Relaxed structures: Hf2ZrTiO8

One point defect at a time was put into Hf2ZrTiO8: O vacancy (site 2 of 4); O vacancy (site 4 of 4); Li interstitial. The perfect cell has 24 atoms. Its lattice was held, and the atoms relaxed.

Hf2ZrTiO8 (Cmm2), relaxed in PBE (VASP):
{"group": "Cmm2", "cell": {"a": 6.799, "b": 6.821, "c": 6.353}, "sites": [["Hf", "2a", 0, 0, 0.0039], ["Hf", "2b", 0, 0.5, 0.7513], ["O", "4d", 0.1952, 0, 0.7522], ["O", "4d", 0.204, 0, 0.2478], ["O", "4e", 0, 0.3089, 0.0106], ["O", "4e", 0, 0.3109, 0.489], ["Ti", "2b", 0, 0.5, 0.25], ["Zr", "2a", 0, 0, 0.4955]]}

A neutral O vacancy (site 2 of 4) in Hf2ZrTiO8 (Cmm2), 24-atom cell, relaxed in PBE (VASP):
23
Lattice="6.7992 0 0 0 -6.821 0 -3.3996 3.4105 -6.3531" pbc="T T T"
O -2.06 -3.395 -4.777
O 2.06 -3.395 -4.777
O -1.319 -0.021 -4.792
O 1.319 -0.021 -4.792
Hf 3.4 0.015 -4.792
Hf 0 -3.385 -4.684
O 3.4 1.337 -3.184
O 0 -4.719 -3.109
Zr 3.4 -3.365 -3.136
O 0 -2.12 -3.102
O 3.4 -1.276 -3.147
Zr 0 0.036 -3.14
Ti 3.4 0.038 -1.661
Ti 0 -3.394 -1.555
O 1.398 -0.009 -1.575
O 5.401 -0.009 -1.575
O 2.023 -3.398 -1.55
O 4.776 -3.398 -1.55
O 3.4 -5.603 -0.058
O 0 -4.721 -0.065
O 0 -2.091 -0.057
Hf 3.4 -3.544 -0.013
Hf 0 -0.007 -0.015

A neutral O vacancy (site 4 of 4) in Hf2ZrTiO8 (Cmm2), 24-atom cell, relaxed in PBE (VASP):
23
Lattice="6.7992 0 0 0 -6.821 0 -3.3996 3.4105 -6.3531" pbc="T T T"
O 3.4 1.346 -6.34
Hf 0 -3.38 -4.869
O -2.061 -3.391 -4.784
O 2.061 -3.391 -4.784
O -1.319 -0.017 -4.763
O 1.319 -0.017 -4.763
Hf 3.4 0.009 -4.758
Zr 3.4 -3.426 -3.156
Zr 0 -0.114 -3.159
O 0 -2.228 -3.117
O 3.4 -1.302 -3.112
O 3.4 1.302 -3.115
O 2.005 -3.412 -1.567
O 4.795 -3.412 -1.567
O 1.376 0.009 -1.597
Ti 3.4 0.007 -1.628
O 5.423 0.009 -1.597
Ti 0 -3.357 -1.519
O 3.4 -5.514 -0.078
O 3.4 -1.318 -0.07
Hf 0 -6.772 -0.034
O 0 -4.703 -0.024
Hf 3.4 -3.377 -0.032

A neutral Li interstitial in Hf2ZrTiO8 (Cmm2), 24-atom cell, spin-polarized, relaxed in PBE (VASP):
{"group": "C2", "cell": {"a": 9.631, "b": 12.706, "c": 6.799, "beta": 134.91}, "sites": [["Hf", "4c", 0.2413, 0.3695, 0.5011], ["Hf", "4c", 0.2422, 0.7427, 0.9875], ["Li", "2b", 0, 0.5712, 0.5], ["O", "4c", 0.0503, 0.2419, 0.3041], ["O", "4c", 0.0527, 0.5001, 0.3138], ["O", "4c", 0.062, 0.7412, 0.3172], ["O", "4c", 0.0624, 0.9962, 0.3231], ["O", "4c", 0.2436, 0.8699, 0.1821], ["O", "4c", 0.2438, 0.366, 0.1966], ["O", "4c", 0.2474, 0.6234, 0.202], ["O", "4c", 0.2478, 0.1166, 0.1984], ["Ti", "4c", 0.2359, 0.1232, 0.4936], ["Zr", "4c", 0.2386, 0.994, 0.9682]]}
